Relaxed structures: Si3C

In strained Si3C, one Si atom in 24 (next to 4 Si) was replaced by P, Ga or As. All runs used one cell of 32 atoms, in which the atoms and the lattice normal to the strained plane relaxed.

Si3C (P-4m2), under +1.2% of biaxial strain in the (001) plane, relaxed in r2SCAN+rVV10 (VASP):
{"group": "P-4m2", "cell": {"a": 3.454, "c": 4.964}, "sites": [["C", "1d", 0, 0, 0.5], ["Si", "1b", 0.5, 0.5, 0], ["Si", "2g", 0, 0.5, 0.2966]]}

Si3C (P-4m2), under +1.2% of biaxial strain in the (001) plane, relaxed in rev-vdW-DF2 (CP2K):
{"group": "P-4m2", "cell": {"a": 3.454, "c": 5.003}, "sites": [["C", "1d", 0, 0, 0.5], ["Si", "1b", 0.5, 0.5, 0], ["Si", "2g", 0, 0.5, 0.2959]]}

P substituting for Si (next to 4 Si) in Si3C (P-4m2), under +1.2% of biaxial strain in the (001) plane, 1 in 24, relaxed in PBEsol (VASP):
{"group": "I-42m", "cell": {"a": 9.768, "c": 9.848}, "sites": [["C", "16j", 0.0003, 0.248, 0.7526], ["P", "2a", 0, 0, 0], ["Si", "2b", 0, 0, 0.5], ["Si", "4c", 0, 0.5, 0], ["Si", "8i", 0.1249, 0.1249, 0.6511], ["Si", "8i", 0.1258, 0.1258, 0.1475], ["Si", "8i", 0.2491, 0.2491, 0.4991], ["Si", "16j", 0.1247, 0.3743, 0.3495]]}

P substituting for Si (next to 4 Si) in Si3C (P-4m2), under +1.2% of biaxial strain in the (001) plane, 1 in 24, relaxed in rev-vdW-DF2 (CP2K):
{"group": "I-42m", "cell": {"a": 9.768, "c": 9.932}, "sites": [["C", "16j", 0.0003, 0.248, 0.7523], ["P", "2a", 0, 0, 0], ["Si", "2b", 0, 0, 0.5], ["Si", "4c", 0, 0.5, 0], ["Si", "8i", 0.1249, 0.1249, 0.6495], ["Si", "8i", 0.1259, 0.1259, 0.1469], ["Si", "8i", 0.2493, 0.2493, 0.4991], ["Si", "16j", 0.1248, 0.3744, 0.3511]]}

Ga substituting for Si (next to 4 Si) in Si3C (P-4m2), under +1.2% of biaxial strain in the (001) plane, 1 in 24, relaxed in PBEsol (VASP):
{"group": "I-42m", "cell": {"a": 9.768, "c": 10.012}, "sites": [["C", "16j", 0.0002, 0.2514, 0.7465], ["Ga", "2a", 0, 0, 0], ["Si", "2b", 0, 0, 0.5], ["Si", "4c", 0, 0.5, 0], ["Si", "8i", 0.1243, 0.1243, 0.1577], ["Si", "8i", 0.1271, 0.1271, 0.6479], ["Si", "8i", 0.2457, 0.2457, 0.9993], ["Si", "16j", 0.1233, 0.3745, 0.8509]]}

As substituting for Si (next to 4 Si) in Si3C (P-4m2), under +1.2% of biaxial strain in the (001) plane, 1 in 24, relaxed in PBEsol (VASP):
{"group": "I-42m", "cell": {"a": 9.768, "c": 9.906}, "sites": [["As", "2a", 0, 0, 0], ["C", "16j", 0.0001, 0.2491, 0.2493], ["Si", "2b", 0, 0, 0.5], ["Si", "4c", 0, 0.5, 0], ["Si", "8i", 0.1249, 0.1249, 0.6501], ["Si", "8i", 0.1293, 0.1293, 0.1523], ["Si", "8i", 0.2491, 0.2491, 0.499], ["Si", "16j", 0.1247, 0.3749, 0.8502]]}

As substituting for Si (next to 4 Si) in Si3C (P-4m2), under +1.2% of biaxial strain in the (001) plane, 1 in 24, relaxed in r2SCAN+rVV10 (VASP):
{"group": "I-42m", "cell": {"a": 9.768, "c": 9.906}, "sites": [["As", "2a", 0, 0, 0], ["C", "16j", 0.0002, 0.249, 0.2493], ["Si", "2b", 0, 0, 0.5], ["Si", "4c", 0, 0.5, 0], ["Si", "8i", 0.1249, 0.1249, 0.649], ["Si", "8i", 0.1291, 0.1291, 0.1515], ["Si", "8i", 0.2493, 0.2493, 0.4992], ["Si", "16j", 0.1247, 0.3748, 0.8513]]}

As substituting for Si (next to 4 Si) in Si3C (P-4m2), under +1.2% of biaxial strain in the (001) plane, 1 in 24, relaxed in rev-vdW-DF2 (CP2K):
{"group": "I-42m", "cell": {"a": 9.768, "c": 9.996}, "sites": [["As", "2a", 0, 0, 0], ["C", "16j", 0.0002, 0.2492, 0.2497], ["Si", "2b", 0, 0, 0.5], ["Si", "4c", 0, 0.5, 0], ["Si", "8i", 0.125, 0.125, 0.6484], ["Si", "8i", 0.1297, 0.1297, 0.152], ["Si", "8i", 0.2494, 0.2494, 0.4991], ["Si", "16j", 0.1246, 0.3747, 0.8517]]}
